Relaxed structures: PbAl2ZrO6

Hydrostatic pressure was applied to PbAl2ZrO6. The atoms and the lattice relaxed at each pressure.

PbAl2ZrO6 (I-42m), at 5 GPa, relaxed in r2SCAN (VASP):
{"group": "I-42m", "cell": {"a": 5.179, "c": 7.537}, "sites": [["Al", "4d", 0, 0.5, 0.25], ["O", "4c", 0, 0.5, 0], ["O", "8i", 0.1845, 0.1845, 0.7175], ["Pb", "2a", 0, 0, 0], ["Zr", "2b", 0, 0, 0.5]]}

PbAl2ZrO6 (I-42m), at 10 GPa, relaxed in r2SCAN (VASP):
{"group": "I-42m", "cell": {"a": 5.135, "c": 7.505}, "sites": [["Al", "4d", 0, 0.5, 0.25], ["O", "4c", 0, 0.5, 0], ["O", "8i", 0.185, 0.185, 0.7181], ["Pb", "2a", 0, 0, 0], ["Zr", "2b", 0, 0, 0.5]]}

PbAl2ZrO6 (I-42m), at 10 GPa, relaxed in PBEsol (Quantum ESPRESSO):
{"group": "I-42m", "cell": {"a": 5.122, "c": 7.512}, "sites": [["Al", "4d", 0, 0.5, 0.25], ["O", "4c", 0, 0.5, 0], ["O", "8i", 0.1836, 0.1836, 0.7174], ["Pb", "2a", 0, 0, 0], ["Zr", "2b", 0, 0, 0.5]]}

PbAl2ZrO6 (I-42m), at 15 GPa, relaxed in r2SCAN (VASP):
{"group": "I-42m", "cell": {"a": 5.096, "c": 7.473}, "sites": [["Al", "4d", 0, 0.5, 0.25], ["O", "4c", 0, 0.5, 0], ["O", "8i", 0.1854, 0.1854, 0.7187], ["Pb", "2a", 0, 0, 0], ["Zr", "2b", 0, 0, 0.5]]}

PbAl2ZrO6 (I-42m), at 15 GPa, relaxed in PBEsol (Quantum ESPRESSO):
{"group": "I-42m", "cell": {"a": 5.082, "c": 7.479}, "sites": [["Al", "4d", 0, 0.5, 0.25], ["O", "4c", 0, 0.5, 0], ["O", "8i", 0.184, 0.184, 0.718], ["Pb", "2a", 0, 0, 0], ["Zr", "2b", 0, 0, 0.5]]}

PbAl2ZrO6 (I-42m), at 20 GPa, relaxed in r2SCAN (VASP):
{"group": "I-42m", "cell": {"a": 5.061, "c": 7.442}, "sites": [["Al", "4d", 0, 0.5, 0.25], ["O", "4c", 0, 0.5, 0], ["O", "8i", 0.1858, 0.1858, 0.7192], ["Pb", "2a", 0, 0, 0], ["Zr", "2b", 0, 0, 0.5]]}

PbAl2ZrO6 (I-42m), at 20 GPa, relaxed in PBEsol (Quantum ESPRESSO):
{"group": "I-42m", "cell": {"a": 5.047, "c": 7.446}, "sites": [["Al", "4d", 0, 0.5, 0.25], ["O", "4c", 0, 0.5, 0], ["O", "8i", 0.1844, 0.1844, 0.7186], ["Pb", "2a", 0, 0, 0], ["Zr", "2b", 0, 0, 0.5]]}
